Cd2MgF6 (P-3m1)

Cd2MgF6 was derived from Cd2HgF6 (P-3m1; itself made from CdF2 by substitution) by replacing Hg by Mg.

How was it computed?
We optimised the atoms and lattice with plane-wave PBEsol in Quantum ESPRESSO, keeping the symmetry. We then ran G0W0@PBEsol (VASP) on the result.

Computing times, on virtual CPUs of a shared Intel Xeon server
Method | k-points | One run
PBEsol (Quantum ESPRESSO) | 7×7×3 | 1.7 min on 1 CPU
G0W0@PBEsol (VASP) | 3×3×1 | not given
One run is the wall time to compute the 9-atom cell from scratch, at fixed geometry with those k-points, plus any analysis of its bands, orbitals and charges, which differs between methods.

A machine-learned potential finds that this structure, once disturbed, distorts and gains at least 31 meV per atom. The G0W0@PBEsol k-mesh misses a band edge, which was reached by a step of 0.13 eV along the PBEsol bands.

Where are the atoms?
The crystal is trigonal (P-3m1). Its primitive cell in fractional coordinates:
a, b, c = 3.74, 3.74, 9 Å; α, β, γ = 90°, 90°, 120°
F 0.3333 0.6667 0.9324
F 0 0 0.7721
F 0.6667 0.3333 0.5871
F 0.3333 0.6667 0.4129
F 0 0 0.2279
F 0.6667 0.3333 0.0676
Cd 0.3333 0.6667 0.6775
Cd 0.6667 0.3333 0.3225
Mg 0 0 0

Mg has 8 F at 2.05 to 2.24 Å; Cd has 8 F at 2.29 to 2.38 Å.

What does the calculation predict?
Property | Method and value
Band gap (eV) | PBEsol gives 3.26, G0W0@PBEsol gives 6.27
Formation energy (eV/atom) | PBEsol gives −2.563
Volume per atom (Å³) | PBEsol gives 12.12
Mean static permittivity | PBEsol gives 15.1
Bulk modulus (GPa) | PBEsol gives 107
Harmonic-mean electron mass (m_e) | PBEsol gives 0.447
Mean electronic permittivity | PBEsol gives 2.67
Shear modulus (GPa) | PBEsol gives 28
Debye temperature from elasticity (K) | PBEsol gives 328
Highest TO phonon at Γ (cm⁻¹) | PBEsol gives 442

In PBEsol the gap is indirect; the valence edge is mainly F p; the conduction edge is mainly Cd s.

What is known of its stability?
At 0 K, PBEsol finds no imaginary vibration at the zone centre.